Relaxed structures: ScB2

In ScB2, a fraction x of the Sc atoms was replaced by Y. Every composition used one cell of 6 atoms with 2 of these sites, and the atoms and the lattice relaxed.

ScB2 (Cmmm), relaxed in PBEsol (Quantum ESPRESSO):
{"group": "Cmmm", "cell": {"a": 3.125, "b": 5.415, "c": 3.484}, "sites": [["B", "4j", 0, 0.3333, 0.5], ["Sc", "2a", 0, 0, 0]]}

YB2 (Cmmm), relaxed in PBEsol (Quantum ESPRESSO):
{"group": "Cmmm", "cell": {"a": 3.272, "b": 5.669, "c": 3.825}, "sites": [["B", "4j", 0, 0.3333, 0.5], ["Y", "2a", 0, 0, 0]]}
